Relaxed structures: Cu2InBSe4

In Cu2InBSe4, one Se atom in 20 was replaced by Cl or Br. All runs used one cell of 40 atoms, in which the atoms and the lattice relaxed.

Cu2InBSe4 (I-4), relaxed in r2SCAN+D3(BJ)-ATM:
{"group": "I-4", "cell": {"a": 5.489, "c": 10.8}, "sites": [["B", "2c", 0, 0.5, 0.25], ["Cu", "2a", 0, 0, 0], ["Cu", "2d", 0, 0.5, 0.75], ["In", "2b", 0, 0, 0.5], ["Se", "8g", 0.2061, 0.7392, 0.1422]]}

Cu2InBSe4 (I-4), relaxed in r2SCANh:
{"group": "I-4", "cell": {"a": 5.519, "c": 10.792}, "sites": [["B", "2c", 0, 0.5, 0.25], ["Cu", "2a", 0, 0, 0], ["Cu", "2d", 0, 0.5, 0.75], ["In", "2b", 0, 0, 0.5], ["Se", "8g", 0.2061, 0.7364, 0.142]]}

Cl substituting for Se in Cu2InBSe4 (I-4), 1 in 20, relaxed in r2SCAN:
40
Lattice="8.2025 -2.7373 5.4665 -8.2501 2.627 5.4848 -2.8582 -8.3805 5.5719" pbc="T T T"
Se -1.128 -1.457 1.569
B -0.003 -2.775 2.793
Se -1.328 -3.938 3.93
Se 1.221 -1.572 3.966
In -0.013 -5.554 5.477
Cu -2.708 -2.789 5.49
Cu 2.621 -2.727 5.516
In -5.58 -0.148 5.526
Cu -2.848 -8.364 5.6
Se -1.635 -6.874 7.027
Se -3.906 -4.207 6.964
Se 3.892 -1.359 7.026
Se 3.834 -6.933 7.103
Se 1.573 -4.277 7.084
Se -7.168 -1.486 7.082
Se -3.943 1.105 7.098
Se -1.672 -1.517 7.211
Cu 5.163 -3.126 7.962
B -2.754 -5.486 8.126
Cu -0.165 -8.41 8.309
B 2.653 -5.641 8.269
Cu -5.53 -2.898 8.255
Cu 0.008 -2.862 8.325
B -2.795 -0.194 8.31
Cl -3.996 -6.473 9.097
Se 1.327 -6.779 9.436
Se -1.469 -4.477 9.447
Se 3.943 -4.505 9.447
Se 1.453 -1.19 9.423
Se -6.912 -4.583 9.474
Se -4.163 -1.265 9.489
In 2.627 -8.374 11.035
Cu -0.127 -5.711 11.041
In -2.845 -2.913 11.004
In -3.174 -8.329 11.111
Cu -5.893 -5.625 11.309
Se -1.212 -7.185 12.597
Cu -2.827 -5.783 13.744
B -0.084 -8.443 13.804
Se -4.326 -7.376 14.977

Cl substituting for Se in Cu2InBSe4 (I-4), 1 in 20, relaxed in PBEsol:
40
Lattice="8.1166 -2.7057 5.4509 -8.1644 2.5941 5.469 -2.8325 -8.2925 5.5579" pbc="T T T"
Se -1.103 -1.425 1.57
B -0.005 -2.749 2.786
Se -1.335 -3.904 3.909
Se 1.205 -1.544 3.961
In -0.009 -5.501 5.461
Cu -2.677 -2.761 5.469
Cu 2.584 -2.693 5.502
In -5.529 -0.152 5.51
Cu -2.821 -8.269 5.587
Se -1.616 -6.82 7.019
Se -3.858 -4.145 6.956
Se 3.846 -1.358 7.006
Se 3.79 -6.878 7.086
Se 1.558 -4.215 7.069
Se -7.096 -1.497 7.074
Se -3.904 1.106 7.085
Se -1.659 -1.518 7.196
Cu 5.112 -3.097 7.942
B -2.718 -5.427 8.112
B 2.619 -5.588 8.242
Cu -5.476 -2.879 8.238
Cu -0.17 -8.325 8.293
Cu 0.015 -2.83 8.306
B -2.774 -0.19 8.288
Cl -3.97 -6.402 9.074
Se 1.29 -6.708 9.404
Se -6.82 -4.55 9.438
Se 3.91 -4.465 9.414
Se -1.434 -4.424 9.423
Se 1.42 -1.17 9.389
Se -4.146 -1.245 9.455
In 2.6 -8.279 11.01
Cu -0.127 -5.647 11.009
In -2.823 -2.873 10.979
In -3.178 -8.226 11.084
Cu -5.801 -5.601 11.249
Se -1.206 -7.099 12.556
Cu -2.804 -5.726 13.709
B -0.088 -8.355 13.763
Se -4.267 -7.301 14.928

Cl substituting for Se in Cu2InBSe4 (I-4), 1 in 20, relaxed in r2SCAN+D3(BJ)-ATM:
40
Lattice="8.1631 -2.728 5.4525 -8.2086 2.6083 5.4631 -2.843 -8.3412 5.5608" pbc="T T T"
Se -1.119 -1.447 1.565
B -0.004 -2.759 2.789
Se -1.324 -3.925 3.919
Se 1.2 -1.547 3.968
In -0.009 -5.531 5.461
Cu -2.69 -2.776 5.473
Cu 2.595 -2.707 5.498
In -5.552 -0.151 5.509
Cu -2.833 -8.325 5.587
Se -3.886 -4.186 6.943
Se -1.621 -6.848 7.008
Se 3.875 -1.363 7.002
Se 3.823 -6.91 7.081
Se 1.568 -4.259 7.064
Se -7.128 -1.486 7.064
Se -3.92 1.097 7.076
Se -1.658 -1.522 7.194
Cu 5.153 -3.103 7.955
B -2.74 -5.465 8.098
B 2.645 -5.621 8.243
Cu -5.505 -2.895 8.235
Cu -0.168 -8.375 8.297
Cu 0.011 -2.861 8.307
B -2.783 -0.201 8.285
Cl -3.989 -6.459 9.058
Se 1.321 -6.75 9.408
Se -6.867 -4.574 9.447
Se -1.463 -4.465 9.424
Se 3.931 -4.487 9.42
Se 1.447 -1.193 9.393
Se -4.149 -1.263 9.461
In 2.612 -8.336 11.007
Cu -0.124 -5.689 11.011
In -2.832 -2.901 10.972
In -3.19 -8.268 11.093
Cu -5.821 -5.644 11.248
Se -1.204 -7.161 12.557
Cu -2.81 -5.768 13.705
B -0.079 -8.413 13.764
Se -4.299 -7.348 14.936

Cl substituting for Se in Cu2InBSe4 (I-4), 1 in 20, relaxed in HSE06:
40
Lattice="8.2637 -2.7572 5.4447 -8.3097 2.6555 5.4647 -2.8772 -8.4479 5.5428" pbc="T T T"
Se -1.142 -1.502 1.56
B -0.005 -2.8 2.768
Se -1.308 -3.961 3.91
Se 1.222 -1.607 3.926
In -0.017 -5.593 5.452
Cu -2.732 -2.805 5.458
Cu 2.647 -2.747 5.508
In -5.612 -0.14 5.503
In -0.273 -0.004 5.531
Cu -2.869 -8.433 5.573
Se -3.936 -4.262 6.93
Se -1.66 -6.887 6.989
Se -7.225 -1.461 7.038
Se 3.865 -6.946 7.071
Se 1.585 -4.339 7.056
Se -3.961 1.092 7.067
Se -1.702 -1.506 7.198
Cu 5.196 -3.138 7.93
B -2.785 -5.524 8.095
B 2.674 -5.68 8.232
Cu -5.57 -2.905 8.212
Cu -0.168 -8.467 8.256
Cu 0.016 -2.876 8.294
B -2.823 -0.186 8.283
Cl -3.998 -6.521 9.074
Se 1.367 -6.829 9.387
Se -6.994 -4.608 9.438
Se -1.508 -4.515 9.401
Se 3.94 -4.537 9.406
Se 1.496 -1.186 9.391
Se -4.167 -1.263 9.457
In -2.855 -2.93 10.946
In 2.655 -8.434 10.98
Cu -0.127 -5.76 10.993
Cu -5.925 -5.658 11.271
Se 1.047 -9.773 12.544
Se -1.216 -7.26 12.554
Cu -2.844 -5.816 13.685
B -0.076 -8.499 13.753
Se -4.389 -7.434 14.914

Br substituting for Se in Cu2InBSe4 (I-4), 1 in 20, spin-polarized, relaxed in r2SCAN:
40
Lattice="8.2252 -2.7288 5.4028 -8.3256 2.6714 5.5263 -2.8809 -8.3459 5.5335" pbc="T T T"
Se -1.172 -1.442 1.546
B -0.061 -2.768 2.736
Cu -2.948 -0.218 2.656
Se -1.347 -3.923 3.919
Se 1.257 -1.61 3.896
In -0.023 -5.643 5.416
Cu -2.803 -2.78 5.434
Cu 2.638 -2.799 5.469
In -5.629 -0.101 5.508
Cu -2.907 -8.32 5.552
In -0.039 -0.23 5.65
Se 3.753 -6.875 7.008
Se -1.718 -6.825 7.039
Se -3.939 -4.194 6.997
Se 1.49 -4.234 7.028
Se 3.841 -1.342 6.951
Se -7.252 -1.41 7.076
Se -1.753 -1.429 7.126
Se -4.076 1.214 7.128
B -2.516 -5.246 7.929
B 2.613 -5.563 8.192
Cu -5.57 -2.793 8.231
Cu -0.18 -8.281 8.288
Cu -0.003 -2.733 8.287
B -2.868 -0.06 8.268
Se 3.915 -4.431 9.346
Se 1.327 -6.713 9.404
Se -6.958 -4.506 9.354
Se -1.469 -4.37 9.387
Se 1.427 -1.08 9.383
Se -4.178 -1.201 9.455
Br -4.429 -7.038 9.71
In 2.627 -8.346 10.976
Cu -0.15 -5.632 10.953
In -2.915 -2.887 10.981
Cu -5.929 -5.615 11.185
Se -1.302 -7.046 12.511
B -0.123 -8.354 13.682
Cu -2.927 -5.613 13.697
Se -4.399 -7.252 14.897

Br substituting for Se in Cu2InBSe4 (I-4), 1 in 20, spin-polarized, relaxed in PBEsol:
40
Lattice="8.1512 -2.6921 5.3926 -8.2462 2.6523 5.5176 -2.85 -8.2448 5.51" pbc="T T T"
Se -1.156 -1.396 1.559
B -0.063 -2.735 2.731
Cu -2.903 -0.189 2.689
Se -1.35 -3.883 3.906
Se 1.263 -1.596 3.877
In 0 -5.591 5.406
Cu -2.764 -2.757 5.432
Cu -2.878 -8.213 5.527
Cu 2.608 -2.763 5.455
In -5.578 -0.093 5.49
In -0.034 -0.219 5.632
Se -1.718 -6.767 7.044
Se 3.711 -6.809 6.989
Se 1.483 -4.158 7.026
Se -3.907 -4.128 7.005
Se 3.791 -1.348 6.951
Se -7.192 -1.399 7.067
Se -1.748 -1.415 7.114
Se -4.034 1.234 7.111
B -2.479 -5.165 7.906
B 2.594 -5.495 8.173
Cu -5.523 -2.74 8.215
Cu 0 -2.676 8.249
B -2.844 -0.039 8.249
Cu -0.17 -8.186 8.265
Se -6.866 -4.454 9.304
Se 3.903 -4.387 9.33
Se 1.302 -6.627 9.373
Se -1.436 -4.309 9.362
Se -4.156 -1.162 9.427
Se 1.392 -1.042 9.361
Br -4.361 -6.898 9.638
In 2.601 -8.256 10.947
Cu -0.132 -5.552 10.923
In -2.884 -2.821 10.97
Cu -5.847 -5.552 11.124
Se -1.281 -6.926 12.478
B -0.122 -8.24 13.636
Cu -2.893 -5.526 13.662
Se -4.331 -7.148 14.841

Br substituting for Se in Cu2InBSe4 (I-4), 1 in 20, spin-polarized, relaxed in r2SCAN+D3(BJ)-ATM:
40
Lattice="8.1906 -2.7169 5.384 -8.2898 2.6597 5.5058 -2.8682 -8.3095 5.5134" pbc="T T T"
Se -1.167 -1.434 1.54
Cu -2.929 -0.21 2.648
B -0.059 -2.757 2.726
Se -1.344 -3.908 3.906
Se 1.255 -1.601 3.881
In -0.025 -5.621 5.398
Cu -2.792 -2.768 5.414
Cu -2.894 -8.286 5.532
Cu 2.623 -2.787 5.451
In -5.606 -0.102 5.487
In -0.039 -0.229 5.628
Se 3.824 -1.338 6.926
Se -1.71 -6.801 7.014
Se 3.738 -6.849 6.981
Se -3.924 -4.174 6.973
Se 1.48 -4.215 7.002
Se -7.22 -1.408 7.049
Se -1.746 -1.426 7.101
Se -4.059 1.21 7.101
B -2.511 -5.228 7.907
B 2.602 -5.54 8.162
Cu -5.545 -2.779 8.2
B -2.856 -0.06 8.239
Cu -0.18 -8.246 8.259
Cu -0.001 -2.719 8.26
Se -6.924 -4.483 9.319
Se 3.902 -4.41 9.31
Se 1.321 -6.686 9.371
Se -1.46 -4.35 9.356
Se -4.161 -1.195 9.424
Se 1.42 -1.074 9.35
Br -4.403 -6.998 9.667
In 2.617 -8.31 10.939
Cu -0.149 -5.61 10.913
In -2.902 -2.876 10.942
Cu -5.9 -5.595 11.138
Se -1.297 -7.011 12.466
B -0.122 -8.315 13.632
Cu -2.914 -5.589 13.651
Se -4.375 -7.218 14.843
